Relaxed structures: AlCu

Films of AlCu with (10-10) faces were cut to different thicknesses. Each has the bulk's composition, and bare surfaces. Indices refer to the conventional cell of the ordered crystal (R-3m). On the cubic axes of the simpler crystal in which Al and Cu aren't told apart, (10-10) is of the type {211}. The in-plane lattice was held at the bulk's, and all atoms relaxed.

The (10-10) surface of AlCu (R-3m), 4.0 Å film, relaxed in PBE (GPAW):
10
Lattice="12.3704 0 0 0 2.7894 0 0 0 16.2208" pbc="T T F"
Al 10.68 0 6.868
Al 2.23 1.395 6.852
Cu 8.62 1.395 7.013
Cu 4.302 0 7.176
Cu 0 1.395 8.11
Al 6.185 1.395 8.11
Cu 8.068 0 9.045
Cu 3.751 1.395 9.208
Al 1.691 0 9.353
Al 10.14 1.395 9.368

The (10-10) surface of AlCu (R-3m), 4.8 Å film, relaxed in PBE (GPAW):
12
Lattice="12.3704 0 0 0 2.7894 0 0 0 17.026" pbc="T T F"
Cu 8.916 1.395 6.463
Al 6.471 1.395 7.038
Cu 4.39 0 7.342
Al 10.803 0 7.282
Al 2.321 1.395 7.481
Cu 8.166 0 8.456
Cu 0.081 1.395 8.57
Al 5.926 0 9.545
Cu 3.857 1.395 9.684
Al 9.814 1.395 9.744
Al 1.775 0 9.988
Cu 11.702 0 10.563
